Relaxed structures: Ba3SnS4

Hydrostatic pressure was applied to Ba3SnS4. The atoms and the lattice relaxed at each pressure.

Ba3SnS4 (Pmm2), relaxed in HSE12s+SOC (our DFT code):
{"group": "Pmm2", "cell": {"a": 4.418, "b": 12.386, "c": 4.556}, "sites": [["Ba", "1a", 0, 0, 0.9985], ["Ba", "2h", 0.5, 0.26, 0.4978], ["S", "1c", 0.5, 0, 0.4969], ["S", "1d", 0.5, 0.5, 0.3104], ["S", "2g", 0, 0.2587, 0.0015], ["Sn", "1b", 0, 0.5, 0.9767]]}

Ba3SnS4 (Pmm2), relaxed in AM05 (SIESTA):
{"group": "Pmm2", "cell": {"a": 4.416, "b": 12.396, "c": 4.506}, "sites": [["Ba", "1a", 0, 0, 0.9926], ["Ba", "2h", 0.5, 0.2588, 0.4928], ["S", "1c", 0.5, 0, 0.4907], ["S", "1d", 0.5, 0.5, 0.3409], ["S", "2g", 0, 0.2582, 0.9957], ["Sn", "1b", 0, 0.5, 0.9801]]}

Ba3SnS4 (Pmm2), at 2 GPa, relaxed in r2SCAN (our DFT code):
{"group": "Pmm2", "cell": {"a": 4.657, "b": 11.501, "c": 4.343}, "sites": [["Ba", "1a", 0, 0, 0.0402], ["Ba", "2h", 0.5, 0.2787, 0.5483], ["S", "1c", 0.5, 0, 0.5385], ["S", "1d", 0.5, 0.5, 0.1381], ["S", "2g", 0, 0.2671, 0.0474], ["Sn", "1b", 0, 0.5, 0.8729]]}

Ba3SnS4 (Pmm2), at 2 GPa, relaxed in PBEsol (our DFT code):
{"group": "Pmm2", "cell": {"a": 4.654, "b": 11.242, "c": 4.229}, "sites": [["Ba", "1a", 0, 0, 0.0452], ["Ba", "2h", 0.5, 0.2809, 0.5534], ["S", "1c", 0.5, 0, 0.5434], ["S", "1d", 0.5, 0.5, 0.1226], ["S", "2g", 0, 0.2682, 0.0538], ["Sn", "1b", 0, 0.5, 0.8554]]}

Ba3SnS4 (Pmm2), at 2 GPa, relaxed in PBEsol+D3(BJ) (VASP):
{"group": "Pmm2", "cell": {"a": 4.64, "b": 11.051, "c": 4.139}, "sites": [["Ba", "1a", 0, 0, 0.0482], ["Ba", "2h", 0.5, 0.282, 0.5579], ["S", "1c", 0.5, 0, 0.5464], ["S", "1d", 0.5, 0.5, 0.1128], ["S", "2g", 0, 0.2694, 0.0589], ["Sn", "1b", 0, 0.5, 0.84]]}

Ba3SnS4 (Pmm2), at 2 GPa, relaxed in r2SCAN+SOC (our DFT code):
{"group": "Pmm2", "cell": {"a": 4.657, "b": 11.498, "c": 4.343}, "sites": [["Ba", "1a", 0, 0, 0.0403], ["Ba", "2h", 0.5, 0.2788, 0.5485], ["S", "1c", 0.5, 0, 0.5386], ["S", "1d", 0.5, 0.5, 0.1374], ["S", "2g", 0, 0.2671, 0.0475], ["Sn", "1b", 0, 0.5, 0.8727]]}

Ba3SnS4 (Pmm2), at 2 GPa, relaxed in HSE06 (our DFT code):
{"group": "Pmm2", "cell": {"a": 4.376, "b": 12.171, "c": 4.487}, "sites": [["Ba", "1a", 0, 0, 0.0041], ["Ba", "2h", 0.5, 0.2613, 0.5056], ["S", "1c", 0.5, 0, 0.5022], ["S", "1d", 0.5, 0.5, 0.2929], ["S", "2g", 0, 0.2588, 0.0074], ["Sn", "1b", 0, 0.5, 0.956]]}

Ba3SnS4 (Pmm2), at 2 GPa, relaxed in HSE12s+SOC (our DFT code):
{"group": "Pmm2", "cell": {"a": 4.377, "b": 12.115, "c": 4.485}, "sites": [["Ba", "1a", 0, 0, 0.0073], ["Ba", "2h", 0.5, 0.2624, 0.5093], ["S", "1c", 0.5, 0, 0.5053], ["S", "1d", 0.5, 0.5, 0.2791], ["S", "2g", 0, 0.2594, 0.0109], ["Sn", "1b", 0, 0.5, 0.9491]]}

Ba3SnS4 (Pmm2), at 2 GPa, relaxed in AM05 (SIESTA):
{"group": "Pmm2", "cell": {"a": 4.668, "b": 11.421, "c": 4.253}, "sites": [["Ba", "1a", 0, 0, 0.0414], ["Ba", "2h", 0.5, 0.278, 0.5526], ["S", "1c", 0.5, 0, 0.5395], ["S", "1d", 0.5, 0.5, 0.1367], ["S", "2g", 0, 0.2671, 0.0518], ["Sn", "1b", 0, 0.5, 0.8549]]}

Ba3SnS4 (Pmm2), at 4 GPa, relaxed in r2SCAN (our DFT code):
{"group": "Pmm2", "cell": {"a": 4.664, "b": 11.275, "c": 4.25}, "sites": [["Ba", "1a", 0, 0, 0.044], ["Ba", "2h", 0.5, 0.2807, 0.5536], ["S", "1c", 0.5, 0, 0.5425], ["S", "1d", 0.5, 0.5, 0.1205], ["S", "2g", 0, 0.2685, 0.054], ["Sn", "1b", 0, 0.5, 0.859]]}

Ba3SnS4 (Pmm2), at 4 GPa, relaxed in PBEsol (our DFT code):
{"group": "Pmm2", "cell": {"a": 4.639, "b": 11.072, "c": 4.149}, "sites": [["Ba", "1a", 0, 0, 0.0474], ["Ba", "2h", 0.5, 0.2817, 0.5572], ["S", "1c", 0.5, 0, 0.5456], ["S", "1d", 0.5, 0.5, 0.1143], ["S", "2g", 0, 0.2691, 0.0582], ["Sn", "1b", 0, 0.5, 0.8432]]}

Ba3SnS4 (Pmm2), at 4 GPa, relaxed in PBEsol+D3(BJ) (VASP):
{"group": "Pmm2", "cell": {"a": 4.622, "b": 10.914, "c": 4.066}, "sites": [["Ba", "1a", 0, 0, 0.0489], ["Ba", "2h", 0.5, 0.2822, 0.5609], ["S", "1c", 0.5, 0, 0.5469], ["S", "1d", 0.5, 0.5, 0.1086], ["S", "2g", 0, 0.27, 0.0625], ["Sn", "1b", 0, 0.5, 0.8299]]}

Ba3SnS4 (Pmm2), at 4 GPa, relaxed in r2SCAN+SOC (our DFT code):
{"group": "Pmm2", "cell": {"a": 4.664, "b": 11.275, "c": 4.251}, "sites": [["Ba", "1a", 0, 0, 0.0441], ["Ba", "2h", 0.5, 0.2808, 0.5536], ["S", "1c", 0.5, 0, 0.5426], ["S", "1d", 0.5, 0.5, 0.1204], ["S", "2g", 0, 0.2686, 0.054], ["Sn", "1b", 0, 0.5, 0.8589]]}

Ba3SnS4 (Pmm2), at 4 GPa, relaxed in HSE06 (our DFT code):
{"group": "Pmm2", "cell": {"a": 4.636, "b": 11.272, "c": 4.242}, "sites": [["Ba", "1a", 0, 0, 0.0433], ["Ba", "2h", 0.5, 0.2801, 0.5524], ["S", "1c", 0.5, 0, 0.5415], ["S", "1d", 0.5, 0.5, 0.1264], ["S", "2g", 0, 0.2683, 0.0526], ["Sn", "1b", 0, 0.5, 0.86]]}

Ba3SnS4 (Pmm2), at 4 GPa, relaxed in HSE12s+SOC (our DFT code):
{"group": "Pmm2", "cell": {"a": 4.633, "b": 11.251, "c": 4.245}, "sites": [["Ba", "1a", 0, 0, 0.0431], ["Ba", "2h", 0.5, 0.2805, 0.5525], ["S", "1c", 0.5, 0, 0.5415], ["S", "1d", 0.5, 0.5, 0.1245], ["S", "2g", 0, 0.2687, 0.0527], ["Sn", "1b", 0, 0.5, 0.8616]]}

Ba3SnS4 (Pmm2), at 4 GPa, relaxed in AM05 (SIESTA):
{"group": "Pmm2", "cell": {"a": 4.677, "b": 11.199, "c": 4.159}, "sites": [["Ba", "1a", 0, 0, 0.0444], ["Ba", "2h", 0.5, 0.2799, 0.5586], ["S", "1c", 0.5, 0, 0.5427], ["S", "1d", 0.5, 0.5, 0.1194], ["S", "2g", 0, 0.2687, 0.0598], ["Sn", "1b", 0, 0.5, 0.8379]]}

Ba3SnS4 (Pmm2), at 6 GPa, relaxed in r2SCAN (our DFT code):
{"group": "Pmm2", "cell": {"a": 4.651, "b": 11.126, "c": 4.178}, "sites": [["Ba", "1a", 0, 0, 0.0435], ["Ba", "2h", 0.5, 0.2813, 0.5568], ["S", "1c", 0.5, 0, 0.5422], ["S", "1d", 0.5, 0.5, 0.1147], ["S", "2g", 0, 0.2691, 0.0582], ["Sn", "1b", 0, 0.5, 0.8507]]}

Ba3SnS4 (Pmm2), at 6 GPa, relaxed in PBEsol (our DFT code):
{"group": "Pmm2", "cell": {"a": 4.624, "b": 10.938, "c": 4.078}, "sites": [["Ba", "1a", 0, 0, 0.0449], ["Ba", "2h", 0.5, 0.282, 0.5609], ["S", "1c", 0.5, 0, 0.543], ["S", "1d", 0.5, 0.5, 0.1108], ["S", "2g", 0, 0.2697, 0.063], ["Sn", "1b", 0, 0.5, 0.8347]]}

Ba3SnS4 (Pmm2), at 6 GPa, relaxed in PBEsol+D3(BJ) (VASP):
{"group": "Pmm2", "cell": {"a": 4.606, "b": 10.801, "c": 4.0}, "sites": [["Ba", "1a", 0, 0, 0.0491], ["Ba", "2h", 0.5, 0.2821, 0.5635], ["S", "1c", 0.5, 0, 0.5468], ["S", "1d", 0.5, 0.5, 0.106], ["S", "2g", 0, 0.2704, 0.0657], ["Sn", "1b", 0, 0.5, 0.8207]]}

Ba3SnS4 (Pmm2), at 6 GPa, relaxed in r2SCAN+SOC (our DFT code):
{"group": "Pmm2", "cell": {"a": 4.651, "b": 11.126, "c": 4.179}, "sites": [["Ba", "1a", 0, 0, 0.0441], ["Ba", "2h", 0.5, 0.2814, 0.5568], ["S", "1c", 0.5, 0, 0.5427], ["S", "1d", 0.5, 0.5, 0.1142], ["S", "2g", 0, 0.2692, 0.058], ["Sn", "1b", 0, 0.5, 0.8504]]}

Ba3SnS4 (Pmm2), at 6 GPa, relaxed in HSE12s+SOC (our DFT code):
{"group": "Pmm2", "cell": {"a": 4.627, "b": 11.09, "c": 4.169}, "sites": [["Ba", "1a", 0, 0, 0.0447], ["Ba", "2h", 0.5, 0.2815, 0.5561], ["S", "1c", 0.5, 0, 0.5431], ["S", "1d", 0.5, 0.5, 0.1152], ["S", "2g", 0, 0.2697, 0.0573], ["Sn", "1b", 0, 0.5, 0.8514]]}

Ba3SnS4 (Pmm2), at 6 GPa, relaxed in AM05 (SIESTA):
{"group": "Pmm2", "cell": {"a": 4.665, "b": 11.056, "c": 4.087}, "sites": [["Ba", "1a", 0, 0, 0.0441], ["Ba", "2h", 0.5, 0.2803, 0.5623], ["S", "1c", 0.5, 0, 0.5422], ["S", "1d", 0.5, 0.5, 0.114], ["S", "2g", 0, 0.2693, 0.0645], ["Sn", "1b", 0, 0.5, 0.8273]]}

Ba3SnS4 (Pmm2), at 8 GPa, relaxed in r2SCAN (our DFT code):
{"group": "Pmm2", "cell": {"a": 4.638, "b": 11.006, "c": 4.113}, "sites": [["Ba", "1a", 0, 0, 0.0413], ["Ba", "2h", 0.5, 0.2816, 0.56], ["S", "1c", 0.5, 0, 0.5398], ["S", "1d", 0.5, 0.5, 0.1115], ["S", "2g", 0, 0.2695, 0.0621], ["Sn", "1b", 0, 0.5, 0.8442]]}

Ba3SnS4 (Pmm2), at 8 GPa, relaxed in PBEsol (our DFT code):
{"group": "Pmm2", "cell": {"a": 4.61, "b": 10.827, "c": 4.016}, "sites": [["Ba", "1a", 0, 0, 0.0437], ["Ba", "2h", 0.5, 0.282, 0.5637], ["S", "1c", 0.5, 0, 0.5416], ["S", "1d", 0.5, 0.5, 0.1083], ["S", "2g", 0, 0.2701, 0.0667], ["Sn", "1b", 0, 0.5, 0.8266]]}

Ba3SnS4 (Pmm2), at 8 GPa, relaxed in PBEsol+D3(BJ) (VASP):
{"group": "Pmm2", "cell": {"a": 4.593, "b": 10.7, "c": 3.94}, "sites": [["Ba", "1a", 0, 0, 0.0479], ["Ba", "2h", 0.5, 0.282, 0.5663], ["S", "1c", 0.5, 0, 0.5452], ["S", "1d", 0.5, 0.5, 0.1046], ["S", "2g", 0, 0.2709, 0.0691], ["Sn", "1b", 0, 0.5, 0.8126]]}

Ba3SnS4 (Pmm2), at 8 GPa, relaxed in r2SCAN+SOC (our DFT code):
{"group": "Pmm2", "cell": {"a": 4.637, "b": 11.006, "c": 4.114}, "sites": [["Ba", "1a", 0, 0, 0.042], ["Ba", "2h", 0.5, 0.2816, 0.5599], ["S", "1c", 0.5, 0, 0.5406], ["S", "1d", 0.5, 0.5, 0.1111], ["S", "2g", 0, 0.2696, 0.0619], ["Sn", "1b", 0, 0.5, 0.8438]]}

Ba3SnS4 (Pmm2), at 8 GPa, relaxed in HSE06 (our DFT code):
{"group": "Pmm2", "cell": {"a": 4.622, "b": 10.972, "c": 4.097}, "sites": [["Ba", "1a", 0, 0, 0.0432], ["Ba", "2h", 0.5, 0.2817, 0.5598], ["S", "1c", 0.5, 0, 0.5417], ["S", "1d", 0.5, 0.5, 0.112], ["S", "2g", 0, 0.27, 0.0618], ["Sn", "1b", 0, 0.5, 0.8411]]}

Ba3SnS4 (Pmm2), at 8 GPa, relaxed in HSE12s+SOC (our DFT code):
{"group": "Pmm2", "cell": {"a": 4.615, "b": 10.964, "c": 4.106}, "sites": [["Ba", "1a", 0, 0, 0.0427], ["Ba", "2h", 0.5, 0.2819, 0.5592], ["S", "1c", 0.5, 0, 0.5412], ["S", "1d", 0.5, 0.5, 0.1113], ["S", "2g", 0, 0.2702, 0.0614], ["Sn", "1b", 0, 0.5, 0.8446]]}

Ba3SnS4 (Pmm2), at 8 GPa, relaxed in AM05 (SIESTA):
{"group": "Pmm2", "cell": {"a": 4.651, "b": 10.937, "c": 4.023}, "sites": [["Ba", "1a", 0, 0, 0.0456], ["Ba", "2h", 0.5, 0.2805, 0.5648], ["S", "1c", 0.5, 0, 0.5436], ["S", "1d", 0.5, 0.5, 0.1103], ["S", "2g", 0, 0.2699, 0.0675], ["Sn", "1b", 0, 0.5, 0.8171]]}
